Relaxed structures: HfS2

In HfS2, one Hf atom in 9 was replaced by Li, Re or Ir. All runs used one cell of 27 atoms, in which the atoms and the lattice relaxed.

Li substituting for Hf in HfS2 (P-3m1), 1 in 9, spin-polarized, relaxed in r2SCAN+rVV10:
{"group": "R-3m", "cell": {"a": 10.912, "c": 17.01}, "sites": [["Hf", "6c", 0, 0, 0.3325], ["Hf", "18f", 0, 0.3296, 0], ["Li", "3a", 0, 0, 0], ["S", "18h", 0.1035, 0.5518, 0.5821], ["S", "18h", 0.1107, 0.2213, 0.5821], ["S", "18h", 0.111, 0.2221, 0.2498]]}

Li substituting for Hf in HfS2 (P-3m1), 1 in 9, spin-polarized, relaxed in rVV10:
{"group": "R-3m", "cell": {"a": 11.031, "c": 17.014}, "sites": [["Hf", "6c", 0, 0, 0.332], ["Hf", "18f", 0, 0.3289, 0], ["Li", "3a", 0, 0, 0], ["S", "18h", 0.1038, 0.5519, 0.5812], ["S", "18h", 0.1106, 0.2213, 0.5812], ["S", "18h", 0.1111, 0.5555, 0.9156]]}

Re substituting for Hf in HfS2 (P-3m1), 1 in 9, spin-polarized, relaxed in r2SCAN+rVV10:
{"group": "R-3m", "cell": {"a": 10.802, "c": 17.65}, "sites": [["Hf", "6c", 0, 0, 0.3329], ["Hf", "18f", 0, 0.3307, 0], ["Re", "3a", 0, 0, 0], ["S", "18h", 0.1065, 0.213, 0.9188], ["S", "18h", 0.1102, 0.5551, 0.2513], ["S", "18h", 0.1105, 0.5553, 0.9184]]}

Re substituting for Hf in HfS2 (P-3m1), 1 in 9, spin-polarized, relaxed in rVV10:
{"group": "R-3m", "cell": {"a": 10.908, "c": 17.564}, "sites": [["Hf", "6c", 0, 0, 0.333], ["Hf", "18f", 0, 0.3304, 0], ["Re", "3a", 0, 0, 0], ["S", "18h", 0.1065, 0.2131, 0.9172], ["S", "18h", 0.1099, 0.555, 0.2498], ["S", "18h", 0.1106, 0.5553, 0.9171]]}

Ir substituting for Hf in HfS2 (P-3m1), 1 in 9, spin-polarized, relaxed in r2SCAN+rVV10:
{"group": "R-3m", "cell": {"a": 10.765, "c": 17.631}, "sites": [["Hf", "6c", 0, 0, 0.3319], ["Hf", "18f", 0, 0.3289, 0], ["Ir", "3a", 0, 0, 0], ["S", "18h", 0.1054, 0.2108, 0.9186], ["S", "18h", 0.1096, 0.5548, 0.9179], ["S", "18h", 0.1107, 0.5554, 0.251]]}

Ir substituting for Hf in HfS2 (P-3m1), 1 in 9, spin-polarized, relaxed in rVV10:
{"group": "R-3m", "cell": {"a": 10.893, "c": 17.396}, "sites": [["Hf", "6c", 0, 0, 0.3321], ["Hf", "18f", 0, 0.3283, 0], ["Ir", "3a", 0, 0, 0], ["S", "18h", 0.1062, 0.2123, 0.9161], ["S", "18h", 0.1098, 0.5549, 0.9163], ["S", "18h", 0.1106, 0.5553, 0.2491]]}
